Relaxed structures: V2MoCo

In V2MoCo, one V atom in 16 was replaced by Ti or Nb. All runs used one cell of 32 atoms, in which the atoms and the lattice relaxed.

V2MoCo (Fm-3m), spin-polarized, relaxed in PBEsol:
{"group": "Fm-3m", "cell": {"a": 5.883}, "sites": [["Co", "4b", 0, 0, 0.5], ["Mo", "4a", 0, 0, 0], ["V", "8c", 0.25, 0.25, 0.25]]}

Ti substituting for V in V2MoCo (Fm-3m), 1 in 16, spin-polarized, relaxed in PBEsol:
{"group": "F-43m", "cell": {"a": 11.784}, "sites": [["Co", "16e", 0.1243, 0.1243, 0.3757], ["Co", "16e", 0.1257, 0.1257, 0.8743], ["Mo", "16e", 0.1251, 0.1251, 0.6251], ["Mo", "16e", 0.1264, 0.1264, 0.1264], ["Ti", "4a", 0, 0, 0], ["V", "4b", 0, 0, 0.5], ["V", "4c", 0.25, 0.25, 0.25], ["V", "4d", 0.25, 0.25, 0.75], ["V", "24f", 0, 0, 0.251], ["V", "24g", 0.0002, 0.25, 0.25]]}

Ti substituting for V in V2MoCo (Fm-3m), 1 in 16, spin-polarized, relaxed in r2SCAN:
{"group": "F-43m", "cell": {"a": 11.901}, "sites": [["Co", "16e", 0.1244, 0.1244, 0.3756], ["Co", "16e", 0.1258, 0.1258, 0.8742], ["Mo", "16e", 0.1251, 0.1251, 0.6251], ["Mo", "16e", 0.1266, 0.1266, 0.1266], ["Ti", "4a", 0, 0, 0], ["V", "4b", 0, 0, 0.5], ["V", "4c", 0.25, 0.25, 0.25], ["V", "4d", 0.25, 0.25, 0.75], ["V", "24f", 0, 0, 0.2508], ["V", "24g", 0.0001, 0.25, 0.25]]}

Nb substituting for V in V2MoCo (Fm-3m), 1 in 16, spin-polarized, relaxed in PBEsol:
{"group": "F-43m", "cell": {"a": 11.816}, "sites": [["Co", "16e", 0.1245, 0.1245, 0.3755], ["Co", "16e", 0.127, 0.127, 0.873], ["Mo", "16e", 0.1249, 0.1249, 0.6249], ["Mo", "16e", 0.1273, 0.1273, 0.1273], ["Nb", "4a", 0, 0, 0], ["V", "4b", 0, 0, 0.5], ["V", "4c", 0.25, 0.25, 0.25], ["V", "4d", 0.25, 0.25, 0.75], ["V", "24f", 0, 0, 0.2524], ["V", "24g", 0.0006, 0.25, 0.75]]}

Nb substituting for V in V2MoCo (Fm-3m), 1 in 16, spin-polarized, relaxed in r2SCAN:
{"group": "F-43m", "cell": {"a": 11.932}, "sites": [["Co", "16e", 0.1245, 0.1245, 0.3755], ["Co", "16e", 0.127, 0.127, 0.873], ["Mo", "16e", 0.1249, 0.1249, 0.6249], ["Mo", "16e", 0.1273, 0.1273, 0.1273], ["Nb", "4a", 0, 0, 0], ["V", "4b", 0, 0, 0.5], ["V", "4c", 0.25, 0.25, 0.25], ["V", "4d", 0.25, 0.25, 0.75], ["V", "24f", 0, 0, 0.2521], ["V", "24g", 0.0006, 0.25, 0.75]]}
